Relaxed structures: Hf2TiSe4Te2

The amount of Br in Hf2TiSe4Te2 was varied, by putting it in place of one Te atom (next to 3 Hf) in cells of 36 and 18 atoms. In each cell the atoms and the lattice relaxed.

Hf2TiSe4Te2 (P3m1), relaxed in PBE+D3(BJ) (VASP):
{"group": "P3m1", "cell": {"a": 3.692, "c": 18.713}, "sites": [["Hf", "1a", 0, 0, 0.3409], ["Hf", "1a", 0, 0, 0.9925], ["Se", "1b", "1/3", "2/3", 0.4261], ["Se", "1c", "2/3", "1/3", 0.2555], ["Se", "1c", "2/3", "1/3", 0.5786], ["Se", "1c", "2/3", "1/3", 0.9093], ["Te", "1b", "1/3", "2/3", 0.0954], ["Te", "1b", "1/3", "2/3", 0.7492], ["Ti", "1a", 0, 0, 0.6525]]}

Br substituting for Te (next to 3 Hf) in Hf2TiSe4Te2 (P3m1), 12.5% Br, relaxed in r2SCAN+D3(BJ) (VASP):
{"group": "P3m1", "cell": {"a": 7.475, "c": 19.094}, "sites": [["Br", "1a", 0, 0, 0.0814], ["Hf", "1b", "1/3", "2/3", 0.3401], ["Hf", "1b", "1/3", "2/3", 0.995], ["Hf", "3d", 0.3334, 0.1667, 0.3408], ["Hf", "3d", 0.3398, 0.1699, 0.9938], ["Se", "1a", 0, 0, 0.4222], ["Se", "1c", "2/3", "1/3", 0.2591], ["Se", "1c", "2/3", "1/3", 0.5815], ["Se", "1c", "2/3", "1/3", 0.9128], ["Se", "3d", 0.0007, 0.5004, 0.4219], ["Se", "3d", 0.1654, 0.3309, 0.9154], ["Se", "3d", 0.1662, 0.3325, 0.2586], ["Se", "3d", 0.1667, 0.3333, 0.5815], ["Te", "1a", 0, 0, 0.7459], ["Te", "3d", 0.0002, 0.5001, 0.7459], ["Te", "3d", 0.5008, 0.0015, 0.0929], ["Ti", "1b", "1/3", "2/3", 0.6524], ["Ti", "3d", 0.3332, 0.1666, 0.6525]]}

Br substituting for Te (next to 3 Hf) in Hf2TiSe4Te2 (P3m1), 12.5% Br, relaxed in PBE+D3(BJ) (VASP):
{"group": "P3m1", "cell": {"a": 7.376, "c": 18.676}, "sites": [["Br", "1a", 0, 0, 0.0847], ["Hf", "1b", "1/3", "2/3", 0.34], ["Hf", "1b", "1/3", "2/3", 0.9944], ["Hf", "3d", 0.3334, 0.1667, 0.3408], ["Hf", "3d", 0.3388, 0.1694, 0.9934], ["Se", "1a", 0, 0, 0.4263], ["Se", "1c", "2/3", "1/3", 0.2551], ["Se", "1c", "2/3", "1/3", 0.5788], ["Se", "1c", "2/3", "1/3", 0.9085], ["Se", "3d", 0.0008, 0.5004, 0.4258], ["Se", "3d", 0.1656, 0.3311, 0.9107], ["Se", "3d", 0.1662, 0.3324, 0.2546], ["Se", "3d", 0.1667, 0.3333, 0.5787], ["Te", "1a", 0, 0, 0.7497], ["Te", "3d", 0.0002, 0.5001, 0.7497], ["Te", "3d", 0.5008, 0.0015, 0.0967], ["Ti", "1b", "1/3", "2/3", 0.6527], ["Ti", "3d", 0.3333, 0.1666, 0.6529]]}

Br substituting for Te (next to 3 Hf) in Hf2TiSe4Te2 (P3m1), 25% Br, relaxed in r2SCAN+D3(BJ) (VASP):
18
Lattice="3.7186 0 0 -1.8593 3.2204 0 0 0 38.0694" pbc="T T T"
Br 0 2.147 1.733
Se 1.859 1.073 4.807
Hf 0 0 6.39
Se 0 2.147 7.946
Se 1.859 1.073 10.99
Ti 0 0 12.356
Te 0 2.147 14.145
Se 1.859 1.073 17.363
Hf 0 0 18.885
Te 0 2.147 20.772
Se 1.859 1.073 23.988
Hf 0 0 25.556
Se 0 2.147 27.12
Se 1.859 1.073 30.16
Ti 0 0 31.524
Te 0 2.147 33.314
Se 1.859 1.073 36.549
Hf 0 0 38.062

Br substituting for Te (next to 3 Hf) in Hf2TiSe4Te2 (P3m1), 25% Br, relaxed in PBE+D3(BJ) (VASP):
18
Lattice="3.6669 0 0 -1.8334 3.1756 0 0 0 37.3527" pbc="T T T"
Br 0 2.117 1.726
Se 1.833 1.059 4.685
Hf 0 0 6.305
Se 0 2.117 7.903
Se 1.833 1.059 10.752
Ti 0 0 12.15
Te 0 2.117 13.968
Se 1.833 1.059 16.961
Hf 0 0 18.53
Te 0 2.117 20.464
Se 1.833 1.059 23.456
Hf 0 0 25.065
Se 0 2.117 26.671
Se 1.833 1.059 29.518
Ti 0 0 30.915
Te 0 2.117 32.732
Se 1.833 1.059 35.742
Hf 0 0 37.308
